HfSn2C3 (P3m1)

HfSn2C3 was derived from HfSi2C3 (P3m1; itself made from SiC by substitution) by replacing Si by Sn.

How was it computed?
We optimised the atoms and lattice with plane-wave HSE06 in our DFT code, keeping the symmetry. We then ran RPA@r2SCAN (VASP) on the result. For comparison we relaxed it with r2SCAN (our DFT code).

Computing times, on virtual CPUs of a shared AMD EPYC server
Method | k-points | One run
HSE06 (our DFT code) | 9×9×3 | 71 s on 2 CPUs
HSE06 (VASP) | 5×5×2 | not given
r2SCAN (our DFT code) | 9×9×3 | 25 s on 1 CPU
GLLB-SC (GPAW) | 9×9×3 | not given
MS0 (VASP) | 9×9×3 | not given
DD-RSH-CAM (VASP) | 5×5×2 | not given
RPA@r2SCAN (VASP) | n/a | not given
One run is the wall time to compute the 6-atom cell from scratch, at fixed geometry with those k-points, plus any analysis of its bands, orbitals and charges, which differs between methods. One run of DD-RSH-CAM (VASP) leaves out the run for its permittivity. Semilocal runs correct the energies, forces and stresses of HSE06 (VASP) for a coarse k-mesh, and a single run's time leaves them out. The RPA's time for a cell covers about twenty starts of its program, on the primitive cell and several k-meshes, which count as one run.

The formation energy's elemental references include diamond-cubic C. The RPA's numerical error is about 5 meV per atom in a crystal with a clear gap and 15 in one without, or at times three times that, so it doesn't resolve smaller differences.

What does the calculation predict?
Property | Method and value
Band gap (eV) | HSE06 gives 1.86, r2SCAN gives 1.49
Formation energy (eV/atom) | HSE06 gives 0.417, r2SCAN gives 0.321, RPA@r2SCAN gives 0.319
Volume per atom (Å³) | HSE06 gives 15.94, r2SCAN gives 16.04
Harmonic-mean electron mass (m_e) | r2SCAN gives 0.588
Harmonic-mean hole mass (m_e) | r2SCAN gives 0.48

In HSE06 the gap is indirect; the valence edge is mainly C p.

What is known of its stability?
At 0 K, PBEsol in our DFT code finds no imaginary vibration at the zone centre. In HSE06 it is unstable against its elements.

Where are the atoms?
The crystal is trigonal (P3m1). Its primitive cell in extended XYZ format, in Å:
6
Lattice="3.565 0 0 -1.7825 3.0874 0 0 0 8.6897" pbc="T T T"
C 0 0 0
C 1.782 1.029 2.908
C 0 2.058 5.768
Sn 0 0 2.182
Sn 0 2.058 7.957
Hf 1.782 1.029 5.082

Hf has 4 C at 2.17 Å; Sn has 4 C at 2.18 to 2.19 Å.